Relaxed structures: CuCl2

Sheets with different numbers of (001) layers were taken from layered CuCl2, stacked as in the bulk. Each sheet stands free in vacuum, and its atoms and in-plane lattice relaxed.

A sheet of CuCl2 (C2/m), 1 layer, spin-polarized, relaxed in rev-vdW-DF2 (VASP):
3
Lattice="3.3125 0 0 -1.6562 3.4168 0 0 0 15.7384" pbc="T T F"
Cl 1.656 0.763 6.491
Cu 0 0 7.869
Cl 0 2.654 9.247

A sheet of CuCl2 (C2/m), 2 layers, spin-polarized, relaxed in rev-vdW-DF2 (VASP):
6
Lattice="3.3131 0 0 -1.6566 3.4189 0 0 0 21.4073" pbc="T T F"
Cl 1.657 0.749 6.467
Cu 1.657 3.4 7.842
Cl 0 2.635 9.219
Cl 0 0.608 12.188
Cu 0 3.262 13.565
Cl 1.657 2.494 14.94

A sheet of CuCl2 (C2/m), 3 layers, spin-polarized, relaxed in rev-vdW-DF2 (VASP):
9
Lattice="3.3136 0 0 -1.6568 3.4192 0 0 0 27.0763" pbc="T T F"
Cl 1.657 0.751 6.451
Cu 1.657 3.404 7.828
Cl 0 2.638 9.203
Cl 0 0.596 12.165
Cu 0 3.243 13.538
Cl 1.657 2.471 14.912
Cl 1.657 0.43 17.873
Cu 1.657 3.082 19.249
Cl 0 2.317 20.625

A sheet of CuCl2 (C2/m), 5 layers, spin-polarized, relaxed in rev-vdW-DF2 (VASP):
15
Lattice="3.3144 0 0 -1.6572 3.4198 0 0 0 38.4141" pbc="T T F"
Cl 1.657 0.748 6.464
Cu 1.657 3.402 7.84
Cl 0 2.633 9.213
Cl 0 0.588 12.16
Cu 0 3.234 13.532
Cl 1.657 2.459 14.902
Cl 1.657 0.423 17.836
Cu 1.657 3.068 19.207
Cl 0 2.293 20.578
Cl 0 0.258 23.512
Cu 0 2.902 24.883
Cl 1.657 2.128 26.254
Cl 1.657 0.084 29.201
Cu 1.657 2.734 30.574
Cl 0 1.968 31.951
